Relaxed structures: Ti4Mo

One point defect at a time was put into Ti4Mo: Ti vacancy (next to 4 Mo and 10 Ti); Ti-on-Mo antisite. The perfect cell has 30 atoms. Its lattice was held, and the atoms relaxed.

Ti4Mo (P-1), relaxed in r2SCAN:
{"group": "P-1", "cell": {"a": 4.354, "b": 4.717, "c": 8.418, "alpha": 74.41, "beta": 90.0, "gamma": 90.0}, "sites": [["Mo", "2i", 0.25, 0.3645, 0.3057], ["Ti", "2i", 0.2492, 0.2, 0.7086], ["Ti", "2i", 0.2498, 0.5968, 0.8899], ["Ti", "2i", 0.2504, 0.9935, 0.0999], ["Ti", "2i", 0.2504, 0.7713, 0.5049]]}

Ti4Mo (P-1), relaxed in PBEsol:
{"group": "P-1", "cell": {"a": 4.367, "b": 4.627, "c": 8.262, "alpha": 105.51, "beta": 90.0, "gamma": 90.0}, "sites": [["Mo", "2i", 0.2499, 0.6395, 0.3058], ["Ti", "2i", 0.2487, 0.8128, 0.7087], ["Ti", "2i", 0.25, 0.4082, 0.8887], ["Ti", "2i", 0.2505, 0.2364, 0.5037], ["Ti", "2i", 0.2507, 0.0132, 0.1005]]}

A neutral Ti vacancy (next to 4 Mo and 10 Ti) in Ti4Mo (P-1), 30-atom cell, relaxed in r2SCAN:
29
Lattice="4.7167 -4.3537 -0.0015 -2.4574 0 -8.108 4.7167 8.7074 -0.0015" pbc="T T T"
Ti 2.387 -1.125 -7.353
Ti 2.287 3.107 -7.253
Ti 4.464 1.101 -7.231
Ti -0.122 1.172 -7.162
Ti 4.776 5.385 -7.157
Ti 2.264 7.986 -6.992
Ti 2.271 5.469 -5.927
Mo 4.664 -1.051 -5.711
Mo 4.592 3.285 -5.667
Mo -0.077 -1.134 -5.644
Ti 2.28 0.549 -5.253
Ti 2.214 -2.691 -5.156
Ti -0.08 1.082 -4.067
Ti 4.812 1.188 -4.141
Ti 2.278 3.216 -4.079
Ti 4.478 5.292 -4.074
Ti 7.068 3.267 -3.995
Ti 0.578 -1.146 -2.861
Ti 4.005 -1.118 -2.841
Mo 2.394 1.006 -2.509
Mo 2.347 5.446 -2.502
Mo 6.949 5.446 -2.384
Ti 4.807 3.283 -2.199
Ti 4.788 0.891 -1.078
Ti 4.798 -3.29 -0.996
Ti 2.22 3.238 -1.041
Ti 7.334 3.291 -0.921
Ti 4.671 5.595 -0.801
Ti 2.251 -1.054 -0.646

A neutral Ti vacancy (next to 4 Mo and 10 Ti) in Ti4Mo (P-1), 30-atom cell, relaxed in PBEsol:
29
Lattice="4.6273 -4.3669 0.0016 -2.416 0 -7.9618 4.6273 8.7338 0.0016" pbc="T T T"
Ti 2.291 -1.129 -7.225
Ti 4.375 1.114 -7.096
Ti -0.101 1.165 -7.05
Ti 2.234 3.151 -7.134
Ti 4.672 5.4 -7.037
Ti 2.209 7.987 -6.874
Ti 2.225 5.488 -5.809
Mo -0.074 -1.139 -5.561
Mo 4.579 -1.044 -5.61
Mo 4.504 3.292 -5.546
Ti 2.247 0.548 -5.151
Ti 2.196 -2.707 -5.074
Ti -0.073 1.082 -3.991
Ti 4.72 1.191 -4.043
Ti 2.236 3.233 -4.008
Ti 4.413 5.311 -3.981
Ti 6.929 3.278 -3.923
Ti 0.57 -1.141 -2.812
Ti 3.932 -1.122 -2.791
Mo 2.312 5.457 -2.451
Mo 2.35 1.031 -2.438
Mo 6.826 5.455 -2.337
Ti 4.675 3.273 -2.159
Ti 4.697 -3.307 -0.969
Ti 4.681 0.908 -1.035
Ti 2.161 3.262 -1.005
Ti 7.181 3.296 -0.9
Ti 4.585 5.589 -0.79
Ti 2.217 -1.06 -0.628

A neutral Ti-on-Mo antisite in Ti4Mo (P-1), 30-atom cell, relaxed in r2SCAN:
30
Lattice="4.7167 -4.3537 -0.0015 -2.4574 0 -8.108 4.7167 8.7074 -0.0015" pbc="T T T"
Ti 1.985 -1.075 -7.298
Ti 2.141 3.184 -7.285
Ti 2.103 7.666 -7.306
Ti 0.132 1.05 -7.249
Ti 4.831 1.193 -7.244
Ti 4.828 5.43 -7.208
Ti 2.515 5.471 -5.79
Ti 2.554 -3.204 -5.724
Ti 4.514 -1.082 -5.666
Ti 2.546 0.967 -5.673
Mo -0.186 -1.107 -5.627
Mo 4.582 3.276 -5.636
Ti 0.083 1 -4.05
Ti 4.824 1.211 -4.076
Ti 4.748 5.413 -4.097
Ti 2.072 -1.134 -3.977
Ti 2.238 3.247 -4.029
Ti 6.933 3.29 -4.01
Ti 4.445 -1.065 -2.594
Mo 2.41 1.082 -2.468
Mo 2.415 5.439 -2.486
Mo 7.118 5.446 -2.448
Ti 4.428 3.289 -2.299
Ti 4.43 7.579 -2.291
Ti 2.203 -1.079 -0.928
Ti 4.919 1.007 -0.863
Ti 6.853 3.283 -0.904
Ti 4.893 -3.184 -0.846
Ti 2.168 3.269 -0.837
Ti 4.916 5.446 -0.756

A neutral Ti-on-Mo antisite in Ti4Mo (P-1), 30-atom cell, relaxed in PBEsol:
30
Lattice="4.6273 -4.3669 0.0016 -2.416 0 -7.9618 4.6273 8.7338 0.0016" pbc="T T T"
Ti 1.953 -1.068 -7.209
Ti 0.111 1.026 -7.124
Ti 4.619 1.276 -7.121
Ti 2.219 3.12 -7.14
Ti 2.103 7.7 -7.13
Ti 4.654 5.495 -7.025
Ti 2.28 5.429 -5.665
Ti 2.47 -3.151 -5.623
Ti 4.525 -1.084 -5.582
Mo -0.173 -1.095 -5.525
Ti 2.462 0.871 -5.548
Mo 4.548 3.301 -5.523
Ti 0.035 0.962 -3.977
Ti 4.647 1.221 -3.957
Ti 2.299 3.201 -3.975
Ti 4.595 5.458 -4.038
Ti 2.076 -1.136 -3.869
Ti 6.836 3.314 -3.946
Ti 4.503 -1.114 -2.59
Mo 2.322 1.107 -2.396
Mo 2.329 5.427 -2.442
Mo 6.93 5.469 -2.404
Ti 4.44 3.373 -2.264
Ti 4.401 7.586 -2.222
Ti 2.208 -1.076 -0.95
Ti 4.777 1.013 -0.914
Ti 6.767 3.346 -0.899
Ti 4.733 -3.191 -0.818
Ti 2.158 3.27 -0.839
Ti 4.752 5.456 -0.668
